Relaxed structures: MgAgF4

One point defect at a time was put into MgAgF4: F vacancy (3-fold site); Mg vacancy; Ag vacancy. The perfect cell has 24 atoms. Its lattice was held, and the atoms relaxed.

A neutral F vacancy (3-fold site) in MgAgF4 (P21/c), 24-atom cell, relaxed in r2SCAN:
23
Lattice="4.0063 0 5.4831 -1.4813 4.9345 5.3159 -1.4813 -4.9345 5.3159" pbc="T T T"
F 0.927 -1.134 3.986
F -0.271 1.568 4.435
F -0.506 -3.248 4.625
Ag -1.41 0.067 5.242
Mg 1.163 -2.448 5.436
Ag -1.452 4.872 5.404
F 0.191 -1.206 6.627
F 0.122 3.641 6.599
F 0.934 -3.712 6.918
F 1.615 1.253 6.925
F -1.194 0.872 7.245
Ag -1.819 -2.501 7.75
Mg 0.518 0.089 8.089
Ag 3.178 -2.497 8.185
Mg 0.679 4.743 8.179
F 2.253 -0.719 8.753
F -0.391 -1.195 9.269
F 0.906 -3.757 9.629
F 0.707 1.294 9.61
Mg -0.173 -2.47 10.722
F 1.484 -1.545 11.394
F 1.402 3.166 11.563
F 0.825 -0.928 14.063

A neutral F vacancy (3-fold site) in MgAgF4 (P21/c), 24-atom cell, relaxed in PBEsol:
23
Lattice="3.9651 0 5.3681 -1.7336 4.8992 5.3998 -1.7336 -4.8992 5.3998" pbc="T T T"
Ag 0 0.011 0.112
F 0.966 -1.259 3.779
F -0.512 1.512 4.535
F -0.691 -3.205 4.681
Mg 1.055 -2.418 5.396
Ag -1.712 0.021 5.365
Mg 1.125 2.441 5.382
F 0.106 -1.039 6.458
F -0.024 3.783 6.459
F 0.88 -3.545 7.022
F 1.335 1.378 7.062
F -1.485 0.883 7.359
Ag -2.422 -2.547 7.964
Ag 3.021 -2.491 8.096
Mg 0.23 0.036 8.102
Mg 0.442 4.763 8.171
F 1.973 -0.805 8.75
F -0.724 -1.409 9.11
F 0.311 1.118 9.748
F 0.499 -3.835 9.82
F 1.111 -1.58 11.458
F 1.087 3.214 11.572
F 0.387 -0.781 14.111

A neutral Mg vacancy in MgAgF4 (P21/c), 24-atom cell, relaxed in r2SCAN:
23
Lattice="4.0063 0 5.4831 -1.4813 4.9345 5.3159 -1.4813 -4.9345 5.3159" pbc="T T T"
Ag 0 0 0
Ag -0.741 -2.467 2.658
Ag -0.741 2.467 2.658
F 0.654 -1.585 3.731
F -0.3 1.62 4.459
Ag -1.481 0 5.316
Mg 1.262 -2.467 5.4
Mg 1.262 2.467 5.4
F 2.592 -1.165 6.021
F -0.254 3.664 6.187
F 0.124 -1.232 6.491
F 1.356 1.277 6.894
F -0.998 -3.762 7.306
F -1.185 0.875 7.429
Mg 0.522 0 8.057
F 2.229 -0.875 8.686
F 2.042 3.762 8.809
F -0.312 -1.277 9.221
F 0.919 1.232 9.624
F 1.298 -3.664 9.927
F -1.548 1.165 10.094
F 1.343 -1.62 11.656
F 0.389 1.585 12.384

A neutral Mg vacancy in MgAgF4 (P21/c), 24-atom cell, relaxed in PBEsol:
23
Lattice="3.9651 0 5.3681 -1.7336 4.8992 5.3998 -1.7336 -4.8992 5.3998" pbc="T T T"
Ag 0 0 0
Ag -0.867 -2.45 2.7
Ag -0.867 2.45 2.7
F 0.593 -1.582 3.686
F -0.436 1.538 4.453
Mg 1.116 -2.45 5.384
Ag -1.734 0 5.4
Mg 1.116 2.45 5.384
F 2.541 -1.177 5.97
F -0.438 3.644 6.139
F -0.049 -1.155 6.428
F 1.111 1.314 6.945
F -1.345 -3.661 7.339
F -1.503 0.908 7.447
Mg 0.249 0 8.084
F 2.001 -0.908 8.721
F 1.842 3.661 8.829
F -0.613 -1.314 9.223
F 0.547 1.155 9.739
F 0.936 -3.644 10.028
F -2.043 1.177 10.198
F 0.934 -1.538 11.715
F -0.095 1.582 12.482

A neutral Ag vacancy in MgAgF4 (P21/c), 24-atom cell, relaxed in r2SCAN:
23
Lattice="4.0063 0 5.4831 -1.4813 4.9345 5.3159 -1.4813 -4.9345 5.3159" pbc="T T T"
F 0.317 1.005 2.034
Ag -0.741 -2.467 2.658
Mg 2.003 0 2.742
Ag -0.741 2.467 2.658
F 1.036 -1.166 3.963
F -0.464 -3.131 4.452
F -0.447 1.597 4.656
Ag -1.481 0 5.316
Mg 1.262 -2.467 5.4
Mg 1.262 2.467 5.4
F 0.199 -1.134 6.488
F 0.308 3.602 6.644
F 1.613 1.301 7.032
F -1.129 0.943 7.37
Mg 0.522 0 8.057
F 2.172 -0.943 8.745
F -0.57 -1.301 9.083
F 0.735 -3.602 9.471
F 0.845 1.134 9.627
F 1.49 -1.597 11.459
F 1.508 3.131 11.663
F 0.008 1.166 12.152
F 0.727 -1.005 14.081

A neutral Ag vacancy in MgAgF4 (P21/c), 24-atom cell, relaxed in PBEsol:
23
Lattice="3.9651 0 5.3681 -1.7336 4.8992 5.3998 -1.7336 -4.8992 5.3998" pbc="T T T"
F 0.152 0.933 2.117
Ag -0.867 -2.45 2.7
Mg 1.983 0 2.684
Ag -0.867 2.45 2.7
F 1.125 -1.381 3.782
F -0.643 -3.074 4.512
F -0.669 1.597 4.767
Mg 1.116 -2.45 5.384
Ag -1.734 0 5.4
Mg 1.116 2.45 5.384
F 0.015 -0.938 6.344
F 0.218 3.728 6.511
F 1.392 1.393 7.173
F -1.409 0.992 7.516
Mg 0.249 0 8.084
F 1.907 -0.992 8.651
F -0.895 -1.393 8.995
F 0.28 -3.728 9.657
F 0.483 0.938 9.824
F 1.167 -1.597 11.401
F 1.14 3.074 11.655
F -0.627 1.381 12.386
F 0.346 -0.933 14.051
